Relaxed structures: NbMnIrAl

Films of NbMnIrAl with (110) faces were cut to different thicknesses. Each has the bulk's composition, and bare surfaces. The in-plane lattice was held at the bulk's, and all atoms relaxed.

The (110) surface of NbMnIrAl (F-43m), 4.3 Å film, spin-polarized, relaxed in PBEsol:
8
Lattice="6.0559 0 0 0 4.2821 0 0 0 15.1411" pbc="T T F"
Al 0.012 2.141 6.35
Nb 2.944 2.141 6.45
Ir 1.439 0 6.647
Mn 4.689 0 6.618
Mn 1.661 2.141 8.524
Ir 4.467 2.141 8.494
Nb 5.972 0 8.691
Al 3.04 0 8.792

The (110) surface of NbMnIrAl (F-43m), 4.3 Å film, spin-polarized, relaxed in r2SCAN (doubtful):
8
Lattice="6.0871 0 0 0 4.3043 0 0 0 15.1411" pbc="T T F"
Mn 4.661 0 6.104
Al 0.103 2.152 6.526
Nb 2.929 2.152 6.483
Ir 1.439 0 6.704
Ir 4.482 2.152 8.437
Al 3.146 0 8.615
Nb 5.972 0 8.658
Mn 1.617 2.152 9.037

The (110) surface of NbMnIrAl (F-43m), 6.4 Å film, spin-polarized, relaxed in PBEsol:
12
Lattice="6.0559 0 0 0 4.2821 0 0 0 17.2822" pbc="T T F"
Al 0.04 2.141 6.362
Mn 4.582 0 6.468
Nb 2.962 2.141 6.488
Ir 1.498 0 6.624
Al 3.022 0 8.641
Nb 6.034 0 8.641
Mn 1.576 2.141 8.641
Ir 4.51 2.141 8.641
Ir 1.498 0 10.658
Mn 4.582 0 10.814
Nb 2.962 2.141 10.794
Al 0.04 2.141 10.92

The (110) surface of NbMnIrAl (F-43m), 6.4 Å film, spin-polarized, relaxed in r2SCAN (doubtful):
12
Lattice="6.0871 0 0 0 4.3043 0 0 0 17.2822" pbc="T T F"
Mn 4.685 0 5.996
Al 0.079 2.152 6.34
Nb 2.995 2.152 6.47
Ir 1.485 0 6.636
Al 3.06 0 8.641
Nb 5.945 0 8.641
Mn 1.512 2.152 8.641
Ir 4.475 2.152 8.641
Ir 1.485 0 10.647
Nb 2.995 2.152 10.812
Al 0.079 2.152 10.943
Mn 4.685 0 11.286

The (110) surface of NbMnIrAl (F-43m), 8.6 Å film, spin-polarized, relaxed in PBEsol:
16
Lattice="6.0559 0 0 0 4.2821 0 0 0 19.4233" pbc="T T F"
Al 0.041 2.141 6.381
Nb 2.949 2.141 6.444
Mn 4.553 0 6.466
Ir 1.519 0 6.633
Mn 1.548 2.141 8.602
Ir 4.527 2.141 8.598
Nb 0.003 0 8.672
Al 3.027 0 8.659
Ir 1.499 0 10.825
Mn 4.576 0 10.821
Nb 3.031 2.141 10.752
Al 6.055 2.141 10.764
Ir 4.547 2.141 12.79
Al 3.069 0 13.042
Nb 5.977 0 12.979
Mn 1.525 2.141 12.957

The (110) surface of NbMnIrAl (F-43m), 8.6 Å film, spin-polarized, relaxed in r2SCAN (doubtful):
16
Lattice="6.0871 0 0 0 4.3043 0 0 0 19.4233" pbc="T T F"
Mn 4.599 0 6.181
Nb 2.97 2.152 6.235
Al 0.012 2.152 6.3
Ir 1.469 0 6.597
Mn 1.641 2.152 8.426
Al 3.1 0 8.598
Nb 6.036 0 8.624
Ir 4.521 2.152 8.62
Ir 1.478 0 10.803
Al 0.056 2.152 10.825
Nb 2.993 2.152 10.799
Mn 4.685 0 10.997
Ir 4.513 2.152 12.827
Al 3.056 0 13.123
Nb 6.014 0 13.188
Mn 1.555 2.152 13.242

The (110) surface of NbMnIrAl (F-43m), 10.7 Å film, spin-polarized, relaxed in PBEsol:
20
Lattice="6.0559 0 0 0 4.2821 0 0 0 21.5643" pbc="T T F"
Al 0.041 2.141 6.384
Mn 4.554 0 6.456
Nb 2.949 2.141 6.455
Ir 1.52 0 6.63
Mn 1.548 2.141 8.619
Ir 4.531 2.141 8.601
Al 3.031 0 8.656
Nb 6.05 0 8.652
Ir 1.509 0 10.782
Mn 4.539 0 10.782
Nb 3.042 2.141 10.782
Al 6.048 2.141 10.782
Al 3.031 0 12.909
Nb 6.05 0 12.913
Mn 1.548 2.141 12.946
Ir 4.531 2.141 12.963
Ir 1.52 0 14.934
Mn 4.554 0 15.108
Nb 2.949 2.141 15.109
Al 0.041 2.141 15.18
